Relaxed structures: Ga3NO3

Biaxial strain was applied to Ga3NO3 in the (10-10) plane. Positive strain is tensile. Indices refer to the conventional cell of the ordered crystal (P63/m). The atoms and the rest of the lattice relaxed, so that the only stress is the imposed one.

Ga3NO3 (P63/m), relaxed in PBEsol (VASP):
{"group": "P6_3/m", "cell": {"a": 8.242, "c": 3.109}, "sites": [["Ga", "6h", 0.1758, 0.7627, 0.25], ["N", "2c", "1/3", "2/3", 0.25], ["O", "6h", 0.0275, 0.7092, 0.75]]}

Ga3NO3 (P63/m), -2.4% biaxial strain in the (10-10) plane, relaxed in PBEsol (VASP):
{"group": "P2_1/m", "cell": {"a": 8.044, "b": 3.035, "c": 8.34, "beta": 118.8}, "sites": [["Ga", "2e", 0.1698, 0.75, 0.7677], ["Ga", "2e", 0.25, 0.75, 0.4288], ["Ga", "2e", 0.4115, 0.25, 0.1742], ["N", "2e", 0.3328, 0.75, 0.6744], ["O", "2e", 0.0167, 0.25, 0.7103], ["O", "2e", 0.3091, 0.25, 0.3352], ["O", "2e", 0.3091, 0.75, 0.0265]]}

Ga3NO3 (P63/m), -1.2% biaxial strain in the (10-10) plane, relaxed in PBEsol (VASP):
{"group": "P2_1/m", "cell": {"a": 8.143, "b": 3.072, "c": 8.292, "beta": 119.39}, "sites": [["Ga", "2e", 0.173, 0.75, 0.7652], ["Ga", "2e", 0.2436, 0.75, 0.4209], ["Ga", "2e", 0.4125, 0.25, 0.1749], ["N", "2e", 0.333, 0.75, 0.6703], ["O", "2e", 0.0224, 0.25, 0.7099], ["O", "2e", 0.2998, 0.25, 0.3267], ["O", "2e", 0.3142, 0.75, 0.0269]]}

Ga3NO3 (P63/m), +1.2% biaxial strain in the (10-10) plane, relaxed in PBEsol (VASP):
{"group": "P2_1/m", "cell": {"a": 8.189, "b": 3.147, "c": 8.19, "beta": 118.78}, "sites": [["Ga", "2e", 0.1782, 0.25, 0.4174], ["Ga", "2e", 0.2312, 0.25, 0.8255], ["Ga", "2e", 0.4135, 0.75, 0.2364], ["N", "2e", 0.3333, 0.25, 0.6698], ["O", "2e", 0.0319, 0.75, 0.3231], ["O", "2e", 0.2834, 0.75, 0.9722], ["O", "2e", 0.3217, 0.25, 0.2929]]}

Ga3NO3 (P63/m), +2.4% biaxial strain in the (10-10) plane, relaxed in PBEsol (VASP):
{"group": "P2_1/m", "cell": {"a": 8.138, "b": 3.184, "c": 8.14, "beta": 117.54}, "sites": [["Ga", "2e", 0.1803, 0.25, 0.4211], ["Ga", "2e", 0.2254, 0.25, 0.8265], ["Ga", "2e", 0.4137, 0.75, 0.2351], ["N", "2e", 0.3333, 0.25, 0.6724], ["O", "2e", 0.0359, 0.75, 0.3273], ["O", "2e", 0.2768, 0.75, 0.9718], ["O", "2e", 0.3243, 0.25, 0.2938]]}

Ga3NO3 (P63/m), +2.4% biaxial strain in the (10-10) plane, other dimensions held, relaxed in PBEsol (VASP):
{"group": "P2_1/m", "cell": {"a": 8.292, "b": 3.184, "c": 8.292, "beta": 118.82}, "sites": [["Ga", "2e", 0.1814, 0.25, 0.416], ["Ga", "2e", 0.2285, 0.25, 0.8213], ["Ga", "2e", 0.4137, 0.75, 0.2325], ["N", "2e", 0.333, 0.25, 0.6684], ["O", "2e", 0.0345, 0.75, 0.3238], ["O", "2e", 0.2845, 0.75, 0.9687], ["O", "2e", 0.323, 0.25, 0.2903]]}
